Relaxed structures: MgZn2O3

The Mg and Zn atoms of MgZn2O3 were arranged in different patterns on the sites that they share. All patterns used one cell of 12 atoms with 6 of these sites, and the atoms and the lattice relaxed.

MgZn2O3 (F222), relaxed in PBE (VASP):
{"group": "F222", "cell": {"a": 4.638, "b": 4.639, "c": 13.734}, "sites": [["Mg", "4a", 0, 0, 0], ["O", "4d", 0.25, 0.25, 0.75], ["O", "8h", 0.25, 0.25, 0.0814], ["Zn", "8g", 0, 0, 0.3341]]}

MgZn2O3 (C2221), relaxed in PBE (VASP):
{"group": "C222_1", "cell": {"a": 4.598, "b": 13.878, "c": 4.629}, "sites": [["Mg", "4b", 0, 0.4162, 0.75], ["O", "4a", 0.2439, 0.5, 0.5], ["O", "8c", 0.2485, 0.3341, 0.9984], ["Zn", "4b", 0, 0.0826, 0.75], ["Zn", "4b", 0, 0.2501, 0.25]]}

MgZn2O3 (C222), relaxed in PBE (VASP):
{"group": "C222", "cell": {"a": 4.627, "b": 13.88, "c": 4.6}, "sites": [["Mg", "4g", 0, 0.3337, 0], ["O", "4k", 0.25, 0.25, 0.2442], ["O", "8l", 0.2482, 0.4159, 0.7518], ["Zn", "2a", 0, 0, 0], ["Zn", "2c", 0, 0.5, 0.5], ["Zn", "4h", 0, 0.1673, 0.5]]}
